Crystal record: KTl2AlF6 (Fm-3m)

KTl2AlF6 was derived from NaTl2AlF6 (Fm-3m) by replacing Na by K.

Structure relaxed by HSE06 in our DFT code. Also run on that structure: the hybrid DD-RSH-CAM+SOC (our DFT code). Relaxed separately: r2SCAN (our DFT code) and the machine-learned potential SevenNet-l3i5.

Computing times, on virtual CPUs of a shared AMD EPYC server
Method | k-points | One run
HSE06 (our DFT code) | 5×5×5 | 29 s on 2 CPUs
r2SCAN (our DFT code) | 5×5×5 | 15 s on 1 CPU
mBJ (VASP) | 5×5×5 | not given
mTASK (VASP) | 5×5×5 | not given
DD-RSH-CAM+SOC (our DFT code) | 3×3×3 | 2 min on 2 CPUs
HSE06+BSE (VASP) | 5×5×5 | not given
SevenNet-l3i5 | n/a | under 1 s on 1 CPU
One run is the wall time to compute the 10-atom cell from scratch, at fixed geometry with those k-points, plus any analysis of its bands, orbitals and charges, which differs between methods. One run of DD-RSH-CAM+SOC (our DFT code) leaves out the run for its permittivity. The time of a method with +BSE in its name includes its semilocal bands and screening, but not the run whose gap it borrows.

DD-RSH-CAM is a range-separated dielectric-dependent hybrid on PBE, with full exact exchange at short range and a share 1/ε∞ at long range. Its range is here the published mean, and isn't fitted. By the cell's electronic permittivity in r2SCAN, 1/ε∞ is 37.6%.

Band gap (eV): HSE06 gives 5.89, r2SCAN gives 5.03, DD-RSH-CAM+SOC gives 7.76
Formation energy (eV/atom): HSE06 gives −2.838, r2SCAN gives −2.975, SevenNet-l3i5 gives −2.804
Volume per atom (Å³): HSE06 gives 16.82, r2SCAN gives 16.21, SevenNet-l3i5 gives 17.10
Harmonic-mean electron mass (m_e): r2SCAN gives 0.510
Harmonic-mean hole mass (m_e): r2SCAN gives 1.18
Highest TO phonon at Γ (cm⁻¹): HSE06 gives 560, r2SCAN gives 579, SevenNet-l3i5 gives 545

In HSE06 the gap is direct. mBJ in the program VASP disagrees on the harmonic-mean hole mass, giving 1.69 m_e. mTASK in the program VASP disagrees on the harmonic-mean electron mass, giving 0.644 m_e. Excitons were added by the Bethe-Salpeter equation (HSE06+BSE, in VASP), on PBEsol bands moved rigidly to the gap of HSE06. The equation's k-mesh and limited bands can put its refractive index 5% off, or 10% near the absorption edge. HSE06's gap is often 1 to 3 eV too narrow in a wide-gap crystal, and about 1 eV in a thin film, which puts the excitons too low by as much, and an index up to 15% too high. In HSE06+BSE, the mean refractive index at 589 nm is 1.83.

At 0 K, HSE06 finds it unstable, with imaginary vibration at the zone centre (down to 43i cm⁻¹).

Cubic, Fm-3m (No. 225), with a = 8.762 Å
F 24e (0, 0, 0.292)
K 4a (0, 0, 0)
Al 4b (0, 0, 1/2)
Tl 8c (1/4, 1/4, 1/4)

K has 6 F at 2.56 Å; Al has 6 F at 1.82 Å.